Relaxed structures: K4HClBr2

In K4HClBr2, every K atom was replaced by Na, Rb or Ag. Each began in the structure of K4HClBr2, and the atoms and the lattice relaxed within its symmetry.

K4HClBr2 (P2/m), relaxed in SOGGA (VASP):
{"group": "P2/m", "cell": {"a": 7.688, "b": 4.442, "c": 7.728, "beta": 109.29}, "sites": [["Br", "1f", 0, 0.5, 0.5], ["Br", "1g", 0.5, 0, 0.5], ["Cl", "1e", 0.5, 0.5, 0], ["H", "1a", 0, 0, 0], ["K", "2m", 0.2473, 0, 0.7688], ["K", "2n", 0.2355, 0.5, 0.2277]]}

K4HClBr2 (P2/m), relaxed in LDA (SIESTA):
{"group": "P2/m", "cell": {"a": 7.467, "b": 4.314, "c": 7.504, "beta": 109.33}, "sites": [["Br", "1f", 0, 0.5, 0.5], ["Br", "1g", 0.5, 0, 0.5], ["Cl", "1e", 0.5, 0.5, 0], ["H", "1a", 0, 0, 0], ["K", "2m", 0.2477, 0, 0.7692], ["K", "2n", 0.2348, 0.5, 0.2266]]}

Na4HClBr2 (P2/m), relaxed in HSE06 (our DFT code):
{"group": "P2/m", "cell": {"a": 6.964, "b": 4.038, "c": 6.97, "beta": 109.26}, "sites": [["Br", "1f", 0, 0.5, 0.5], ["Br", "1g", 0.5, 0, 0.5], ["Cl", "1e", 0.5, 0.5, 0], ["H", "1a", 0, 0, 0], ["Na", "2m", 0.2446, 0, 0.7726], ["Na", "2n", 0.2345, 0.5, 0.2262]]}

Na4HClBr2 (P2/m), relaxed in r2SCAN (our DFT code):
{"group": "P2/m", "cell": {"a": 6.928, "b": 4.013, "c": 6.93, "beta": 109.32}, "sites": [["Br", "1e", 0.5, 0.5, 0], ["Br", "1g", 0.5, 0, 0.5], ["Cl", "1f", 0, 0.5, 0.5], ["H", "1a", 0, 0, 0], ["Na", "2m", 0.2277, 0, 0.7547], ["Na", "2n", 0.2255, 0.5, 0.2339]]}

Na4HClBr2 (P2/m), relaxed in SOGGA (VASP):
{"group": "P2/m", "cell": {"a": 6.887, "b": 3.988, "c": 6.9, "beta": 109.28}, "sites": [["Br", "1f", 0, 0.5, 0.5], ["Br", "1g", 0.5, 0, 0.5], ["Cl", "1e", 0.5, 0.5, 0], ["H", "1a", 0, 0, 0], ["Na", "2m", 0.2449, 0, 0.773], ["Na", "2n", 0.2331, 0.5, 0.2246]]}

Na4HClBr2 (P2/m), relaxed in r2SCAN+D4 (our DFT code):
{"group": "P2/m", "cell": {"a": 6.907, "b": 3.996, "c": 6.912, "beta": 109.33}, "sites": [["Br", "1f", 0, 0.5, 0.5], ["Br", "1g", 0.5, 0, 0.5], ["Cl", "1e", 0.5, 0.5, 0], ["H", "1a", 0, 0, 0], ["Na", "2m", 0.2454, 0, 0.7723], ["Na", "2n", 0.2332, 0.5, 0.2249]]}

Na4HClBr2 (P2/m), relaxed in LDA (SIESTA):
{"group": "P2/m", "cell": {"a": 6.76, "b": 3.911, "c": 6.761, "beta": 109.36}, "sites": [["Br", "1f", 0, 0.5, 0.5], ["Br", "1g", 0.5, 0, 0.5], ["Cl", "1e", 0.5, 0.5, 0], ["H", "1a", 0, 0, 0], ["Na", "2m", 0.2453, 0, 0.773], ["Na", "2n", 0.2323, 0.5, 0.2237]]}

Rb4HClBr2 (P2/m), relaxed in SOGGA (VASP):
{"group": "P2/m", "cell": {"a": 8.049, "b": 4.65, "c": 8.092, "beta": 109.28}, "sites": [["Br", "1f", 0, 0.5, 0.5], ["Br", "1g", 0.5, 0, 0.5], ["Cl", "1e", 0.5, 0.5, 0], ["H", "1a", 0, 0, 0], ["Rb", "2m", 0.2474, 0, 0.7683], ["Rb", "2n", 0.236, 0.5, 0.2284]]}

Rb4HClBr2 (P2/m), relaxed in r2SCAN+D4 (our DFT code):
{"group": "P2/m", "cell": {"a": 8.119, "b": 4.687, "c": 8.161, "beta": 109.29}, "sites": [["Br", "1f", 0, 0.5, 0.5], ["Br", "1g", 0.5, 0, 0.5], ["Cl", "1e", 0.5, 0.5, 0], ["H", "1a", 0, 0, 0], ["Rb", "2m", 0.2475, 0, 0.7687], ["Rb", "2n", 0.2353, 0.5, 0.2275]]}

Rb4HClBr2 (P2/m), relaxed in LDA (SIESTA):
{"group": "P2/m", "cell": {"a": 7.83, "b": 4.523, "c": 7.842, "beta": 109.41}, "sites": [["Br", "1f", 0, 0.5, 0.5], ["Br", "1g", 0.5, 0, 0.5], ["Cl", "1e", 0.5, 0.5, 0], ["H", "1a", 0, 0, 0], ["Rb", "2m", 0.248, 0, 0.7682], ["Rb", "2n", 0.2356, 0.5, 0.2277]]}

Ag4HClBr2 (P2/m), unstable to distortion according to a learned potential, relaxed in PBEsol (GPAW):
{"group": "P2/m", "cell": {"a": 6.83, "b": 3.636, "c": 6.872, "beta": 117.72}, "sites": [["Ag", "2m", 0.1395, 0, 0.8283], ["Ag", "2n", 0.2055, 0.5, 0.1938], ["Br", "1e", 0.5, 0.5, 0], ["Br", "1g", 0.5, 0, 0.5], ["Cl", "1f", 0, 0.5, 0.5], ["H", "1a", 0, 0, 0]]}

Ag4HClBr2 (P2/m), unstable to distortion according to a learned potential, relaxed in r2SCAN (our DFT code):
{"group": "P2/m", "cell": {"a": 6.874, "b": 3.751, "c": 6.886, "beta": 116.88}, "sites": [["Ag", "2m", 0.1681, 0, 0.856], ["Ag", "2n", 0.2006, 0.5, 0.2048], ["Br", "1f", 0, 0.5, 0.5], ["Br", "1g", 0.5, 0, 0.5], ["Cl", "1e", 0.5, 0.5, 0], ["H", "1a", 0, 0, 0]]}

Ag4HClBr2 (P2/m), unstable to distortion according to a learned potential, relaxed in SOGGA (VASP):
{"group": "P2/m", "cell": {"a": 6.796, "b": 3.6, "c": 6.845, "beta": 117.66}, "sites": [["Ag", "2m", 0.1403, 0, 0.8277], ["Ag", "2n", 0.2052, 0.5, 0.193], ["Br", "1e", 0.5, 0.5, 0], ["Br", "1g", 0.5, 0, 0.5], ["Cl", "1f", 0, 0.5, 0.5], ["H", "1a", 0, 0, 0]]}

Ag4HClBr2 (P2/m), unstable to distortion according to a learned potential, relaxed in r2SCAN+D4 (our DFT code):
{"group": "P2/m", "cell": {"a": 6.82, "b": 3.724, "c": 6.849, "beta": 116.66}, "sites": [["Ag", "2m", 0.1678, 0, 0.8541], ["Ag", "2n", 0.2008, 0.5, 0.2037], ["Br", "1f", 0, 0.5, 0.5], ["Br", "1g", 0.5, 0, 0.5], ["Cl", "1e", 0.5, 0.5, 0], ["H", "1a", 0, 0, 0]]}

Ag4HClBr2 (P2/m), unstable to distortion according to a learned potential, relaxed in LDA (SIESTA):
{"group": "P2/m", "cell": {"a": 6.64, "b": 3.601, "c": 6.696, "beta": 116.17}, "sites": [["Ag", "2m", 0.1681, 0, 0.8509], ["Ag", "2n", 0.2002, 0.5, 0.2009], ["Br", "1f", 0, 0.5, 0.5], ["Br", "1g", 0.5, 0, 0.5], ["Cl", "1e", 0.5, 0.5, 0], ["H", "1a", 0, 0, 0]]}

Rb4HClBr2 (P2/m), held on the lattice of K4HClBr2, relaxed in HSE06 (our DFT code):
{"group": "P2/m", "cell": {"a": 7.816, "b": 4.517, "c": 7.848, "beta": 109.3}, "sites": [["Br", "1f", 0, 0.5, 0.5], ["Br", "1g", 0.5, 0, 0.5], ["Cl", "1e", 0.5, 0.5, 0], ["H", "1a", 0, 0, 0], ["Rb", "2m", 0.244, 0, 0.7728], ["Rb", "2n", 0.2299, 0.5, 0.2219]]}

Rb4HClBr2 (P2/m), held on the lattice of K4HClBr2, relaxed in PBEsol (GPAW):
{"group": "P2/m", "cell": {"a": 7.661, "b": 4.426, "c": 7.7, "beta": 109.28}, "sites": [["Br", "1f", 0, 0.5, 0.5], ["Br", "1g", 0.5, 0, 0.5], ["Cl", "1e", 0.5, 0.5, 0], ["H", "1a", 0, 0, 0], ["Rb", "2m", 0.2431, 0, 0.774], ["Rb", "2n", 0.2285, 0.5, 0.2204]]}

Rb4HClBr2 (P2/m), held on the lattice of K4HClBr2, relaxed in r2SCAN (our DFT code):
{"group": "P2/m", "cell": {"a": 7.766, "b": 4.484, "c": 7.791, "beta": 109.32}, "sites": [["Br", "1f", 0, 0.5, 0.5], ["Br", "1g", 0.5, 0, 0.5], ["Cl", "1e", 0.5, 0.5, 0], ["H", "1a", 0, 0, 0], ["Rb", "2m", 0.2436, 0, 0.7738], ["Rb", "2n", 0.2285, 0.5, 0.2202]]}

Rb4HClBr2 (P2/m), held on the lattice of K4HClBr2, relaxed in SOGGA (VASP):
{"group": "P2/m", "cell": {"a": 7.688, "b": 4.442, "c": 7.728, "beta": 109.29}, "sites": [["Br", "1f", 0, 0.5, 0.5], ["Br", "1g", 0.5, 0, 0.5], ["Cl", "1e", 0.5, 0.5, 0], ["H", "1a", 0, 0, 0], ["Rb", "2m", 0.2436, 0, 0.7734], ["Rb", "2n", 0.2293, 0.5, 0.2212]]}

Rb4HClBr2 (P2/m), held on the lattice of K4HClBr2, relaxed in r2SCAN+D4 (our DFT code):
{"group": "P2/m", "cell": {"a": 7.743, "b": 4.469, "c": 7.775, "beta": 109.31}, "sites": [["Br", "1f", 0, 0.5, 0.5], ["Br", "1g", 0.5, 0, 0.5], ["Cl", "1e", 0.5, 0.5, 0], ["H", "1a", 0, 0, 0], ["Rb", "2m", 0.2432, 0, 0.7742], ["Rb", "2n", 0.228, 0.5, 0.2197]]}

Rb4HClBr2 (P2/m), held on the lattice of K4HClBr2, relaxed in LDA (SIESTA):
{"group": "P2/m", "cell": {"a": 7.467, "b": 4.314, "c": 7.505, "beta": 109.32}, "sites": [["Br", "1f", 0, 0.5, 0.5], ["Br", "1g", 0.5, 0, 0.5], ["Cl", "1e", 0.5, 0.5, 0], ["H", "1a", 0, 0, 0], ["Rb", "2m", 0.2429, 0, 0.7747], ["Rb", "2n", 0.2272, 0.5, 0.2188]]}
